Relaxed structures: Pb4Se3S

In Pb4Se3S, every Pb atom was replaced by Mg, Zn or Sn. Each began in the structure of Pb4Se3S, and the atoms and the lattice relaxed within its symmetry.

Pb4Se3S (Pm-3m), relaxed in PBE (VASP):
{"group": "Pm-3m", "cell": {"a": 6.173}, "sites": [["Pb", "1b", 0.5, 0.5, 0.5], ["Pb", "3d", 0, 0, 0.5], ["S", "1a", 0, 0, 0], ["Se", "3c", 0, 0.5, 0.5]]}

Pb4Se3S (Pm-3m), relaxed in r2SCAN (GPAW):
{"group": "Pm-3m", "cell": {"a": 6.128}, "sites": [["Pb", "1b", 0.5, 0.5, 0.5], ["Pb", "3d", 0, 0, 0.5], ["S", "1a", 0, 0, 0], ["Se", "3c", 0, 0.5, 0.5]]}

Pb4Se3S (Pm-3m), relaxed in optB88-vdW (SIESTA):
{"group": "Pm-3m", "cell": {"a": 6.202}, "sites": [["Pb", "1b", 0.5, 0.5, 0.5], ["Pb", "3d", 0, 0, 0.5], ["S", "1a", 0, 0, 0], ["Se", "3c", 0, 0.5, 0.5]]}

Mg4Se3S (Pm-3m), relaxed in PBE (VASP):
{"group": "Pm-3m", "cell": {"a": 5.438}, "sites": [["Mg", "1b", 0.5, 0.5, 0.5], ["Mg", "3d", 0, 0, 0.5], ["S", "1a", 0, 0, 0], ["Se", "3c", 0, 0.5, 0.5]]}

Mg4Se3S (Pm-3m), relaxed in optB88-vdW (SIESTA):
{"group": "Pm-3m", "cell": {"a": 5.462}, "sites": [["Mg", "1b", 0.5, 0.5, 0.5], ["Mg", "3d", 0, 0, 0.5], ["S", "1a", 0, 0, 0], ["Se", "3c", 0, 0.5, 0.5]]}

Zn4Se3S (Pm-3m), unstable to distortion according to a learned potential, relaxed in PBE (VASP):
{"group": "Pm-3m", "cell": {"a": 5.309}, "sites": [["S", "1a", 0, 0, 0], ["Se", "3c", 0, 0.5, 0.5], ["Zn", "1b", 0.5, 0.5, 0.5], ["Zn", "3d", 0, 0, 0.5]]}

Zn4Se3S (Pm-3m), unstable to distortion according to a learned potential, relaxed in optB88-vdW (SIESTA):
{"group": "Pm-3m", "cell": {"a": 5.336}, "sites": [["S", "1a", 0, 0, 0], ["Se", "3c", 0, 0.5, 0.5], ["Zn", "1b", 0.5, 0.5, 0.5], ["Zn", "3d", 0, 0, 0.5]]}

Sn4Se3S (Pm-3m), unstable to distortion according to a learned potential, relaxed in PBE (VASP):
{"group": "Pm-3m", "cell": {"a": 6.005}, "sites": [["S", "1a", 0, 0, 0], ["Se", "3c", 0, 0.5, 0.5], ["Sn", "1b", 0.5, 0.5, 0.5], ["Sn", "3d", 0, 0, 0.5]]}

Sn4Se3S (Pm-3m), unstable to distortion according to a learned potential, relaxed in r2SCAN (GPAW):
{"group": "Pm-3m", "cell": {"a": 5.958}, "sites": [["S", "1a", 0, 0, 0], ["Se", "3c", 0, 0.5, 0.5], ["Sn", "1b", 0.5, 0.5, 0.5], ["Sn", "3d", 0, 0, 0.5]]}

Sn4Se3S (Pm-3m), unstable to distortion according to a learned potential, relaxed in optB88-vdW (SIESTA):
{"group": "Pm-3m", "cell": {"a": 6.073}, "sites": [["S", "1a", 0, 0, 0], ["Se", "3c", 0, 0.5, 0.5], ["Sn", "1b", 0.5, 0.5, 0.5], ["Sn", "3d", 0, 0, 0.5]]}

Sn4Se3S (Pm-3m), held on the lattice of Pb4Se3S, relaxed in PBE (VASP):
{"group": "Pm-3m", "cell": {"a": 6.173}, "sites": [["S", "1a", 0, 0, 0], ["Se", "3c", 0, 0.5, 0.5], ["Sn", "1b", 0.5, 0.5, 0.5], ["Sn", "3d", 0, 0, 0.5]]}

Sn4Se3S (Pm-3m), held on the lattice of Pb4Se3S, relaxed in optB88-vdW (SIESTA):
{"group": "Pm-3m", "cell": {"a": 6.202}, "sites": [["S", "1a", 0, 0, 0], ["Se", "3c", 0, 0.5, 0.5], ["Sn", "1b", 0.5, 0.5, 0.5], ["Sn", "3d", 0, 0, 0.5]]}
